Hexagonal HoNi4B from first principles

The starting structure is Materials Project mp-10398.

Method
VASP relaxed the atoms and the lattice in PBE, with PBE PAW potentials (B, Ni_pv, Ho_3), a 520 eV cutoff, Gaussian smearing of 0.1 eV and 6×6×4 k-points along the computed cell's own vectors. The spins are collinear and spin–orbit coupling is left out, so no moment has an orbital part. An atom's moment is the part within a sphere round it, so the atoms' moments needn't add up to the cell's.

Computing times, on virtual CPUs of a shared server
Method | k-points | Work | Runs | Total CPU time
PBE (VASP) | 6×6×4 | 1 cell of 12 atoms, relaxed | 7 | 10 h
A total includes any relaxation, mostly from another method's geometry, and further runs for band edges, spin states, other properties or references, whose cells and meshes can differ.

The 4f electrons of Ho are frozen in the core, as in Ho³⁺, so no computed moment includes theirs. By Hund's rules the free ion has 10 μB, from spin and orbit together, and a crystal's field can lower that. The PBE formation energy is against the pure elements, each relaxed by the same method, and has no fitted corrections. In a test on known compounds, such values lay typically 0.05 eV per atom from measured enthalpies, and over 0.18 in one case of ten. It doesn't show whether the crystal is stable against other compounds.

Results
Net spin moment of the 12-atom cell, without the 4f electrons of Ho: PBE gives 0.00 μB
Formation energy: PBE gives −0.505 eV/atom
Volume: PBE gives 12.27 Å³ per atom

In PBE the state given has no atom with a moment of 0.1 μB or more, and no gap or one of under 0.1 eV. Its spins started with sizes of 1.5 μB on Ni. The crystal was first relaxed from a start with parallel spins, and two other patterns of signs were then tried at that geometry. Both ended with much the same moments as the first. An order that wasn't tried may lie lower. The relaxation kept the symmetry of the atoms and their starting spins. Any distortions of under 0.02 Å were then averaged out.

Structure
The crystal is hexagonal, P6/mmm (No. 191), with a = 4.950 Å, c = 6.939 Å. These and the sites are of the conventional cell, and the computed one has 12 atoms.

Element | Site | Position | Spin moment in PBE, without the 4f electrons of Ho (μB)
B | 2c | 1/3, 2/3, 0 | 0.00
Ni | 6i | 0, 1/2, 0.2081 | 0.00
Ni | 2d | 1/3, 2/3, 1/2 | 0.00
Ho | 1b | 0, 0, 1/2 | 0.00
Ho | 1a | 0, 0, 0 | 0.00

Experiment
The measured lattice constant a is 4.967 Å at 295 K (Alleno et al., 2013; one of 2 reports), while PBE gives 4.950 Å. The measured lattice constant c is 6.937 Å at 295 K (Alleno et al., 2013; one of 2 reports), while PBE gives 6.939 Å. The measured ordered moment of Ho is 6.7 μB at 2 K (Alleno et al., 2013; it includes the orbital moment). The measured saturation moment per atom is 1.25 μB (quoted by Alleno et al., 2013; it includes the orbital moment).